Relaxed structures: Zr4Pd4Cu4Ga2AlIn

In Zr4Pd4Cu4Ga2AlIn, every Zr atom was replaced by Sc or Ti. Each began in the structure of Zr4Pd4Cu4Ga2AlIn, and the atoms and the lattice relaxed within its symmetry.

Zr4Pd4Cu4Ga2AlIn (I-42m), relaxed in SOGGA11 (VASP):
{"group": "I-42m", "cell": {"a": 6.417, "c": 13.026}, "sites": [["Al", "2b", 0, 0, 0.5], ["Cu", "8i", 0.2324, 0.2324, 0.6271], ["Ga", "4d", 0, 0.5, 0.25], ["In", "2a", 0, 0, 0], ["Pd", "8i", 0.2303, 0.2303, 0.3732], ["Zr", "4c", 0, 0.5, 0], ["Zr", "4e", 0, 0, 0.2424]]}

Sc4Pd4Cu4Ga2AlIn (I-42m), relaxed in PBEsol (GPAW):
{"group": "I-42m", "cell": {"a": 6.254, "c": 12.651}, "sites": [["Al", "2b", 0, 0, 0.5], ["Cu", "8i", 0.2345, 0.2345, 0.6276], ["Ga", "4d", 0, 0.5, 0.25], ["In", "2a", 0, 0, 0], ["Pd", "8i", 0.2342, 0.2342, 0.3722], ["Sc", "4c", 0, 0.5, 0], ["Sc", "4e", 0, 0, 0.2406]]}

Sc4Pd4Cu4Ga2AlIn (I-42m), relaxed in SOGGA11 (VASP):
{"group": "I-42m", "cell": {"a": 6.411, "c": 12.99}, "sites": [["Al", "2b", 0, 0, 0.5], ["Cu", "8i", 0.2315, 0.2315, 0.6278], ["Ga", "4d", 0, 0.5, 0.25], ["In", "2a", 0, 0, 0], ["Pd", "8i", 0.2291, 0.2291, 0.3732], ["Sc", "4c", 0, 0.5, 0], ["Sc", "4e", 0, 0, 0.2388]]}

Ti4Pd4Cu4Ga2AlIn (I-42m), relaxed in PBEsol (GPAW):
{"group": "I-42m", "cell": {"a": 6.139, "c": 12.205}, "sites": [["Al", "2b", 0, 0, 0.5], ["Cu", "8i", 0.2369, 0.2369, 0.6279], ["Ga", "4d", 0, 0.5, 0.25], ["In", "2a", 0, 0, 0], ["Pd", "8i", 0.2362, 0.2362, 0.372], ["Ti", "4c", 0, 0.5, 0], ["Ti", "4e", 0, 0, 0.2446]]}

Ti4Pd4Cu4Ga2AlIn (I-42m), relaxed in SOGGA11 (VASP):
{"group": "I-42m", "cell": {"a": 6.313, "c": 12.357}, "sites": [["Al", "2b", 0, 0, 0.5], ["Cu", "8i", 0.2363, 0.2363, 0.6281], ["Ga", "4d", 0, 0.5, 0.25], ["In", "2a", 0, 0, 0], ["Pd", "8i", 0.2325, 0.2325, 0.373], ["Ti", "4c", 0, 0.5, 0], ["Ti", "4e", 0, 0, 0.2447]]}

Ti4Pd4Cu4Ga2AlIn (I-42m), held on the lattice of Zr4Pd4Cu4Ga2AlIn, relaxed in r2SCAN (VASP):
{"group": "I-42m", "cell": {"a": 6.322, "c": 12.884}, "sites": [["Al", "2b", 0, 0, 0.5], ["Cu", "8i", 0.2344, 0.2344, 0.628], ["Ga", "4d", 0, 0.5, 0.25], ["In", "2a", 0, 0, 0], ["Pd", "8i", 0.2331, 0.2331, 0.3717], ["Ti", "4c", 0, 0.5, 0], ["Ti", "4e", 0, 0, 0.2459]]}

Ti4Pd4Cu4Ga2AlIn (I-42m), held on the lattice of Zr4Pd4Cu4Ga2AlIn, relaxed in PBEsol (GPAW):
{"group": "I-42m", "cell": {"a": 6.28, "c": 12.807}, "sites": [["Al", "2b", 0, 0, 0.5], ["Cu", "8i", 0.2347, 0.2347, 0.6282], ["Ga", "4d", 0, 0.5, 0.25], ["In", "2a", 0, 0, 0], ["Pd", "8i", 0.2342, 0.2342, 0.3714], ["Ti", "4c", 0, 0.5, 0], ["Ti", "4e", 0, 0, 0.2452]]}

Ti4Pd4Cu4Ga2AlIn (I-42m), held on the lattice of Zr4Pd4Cu4Ga2AlIn, relaxed in SOGGA11 (VASP):
{"group": "I-42m", "cell": {"a": 6.418, "c": 13.027}, "sites": [["Al", "2b", 0, 0, 0.5], ["Cu", "8i", 0.2344, 0.2344, 0.628], ["Ga", "4d", 0, 0.5, 0.25], ["In", "2a", 0, 0, 0], ["Pd", "8i", 0.2289, 0.2289, 0.3729], ["Ti", "4c", 0, 0.5, 0], ["Ti", "4e", 0, 0, 0.2456]]}
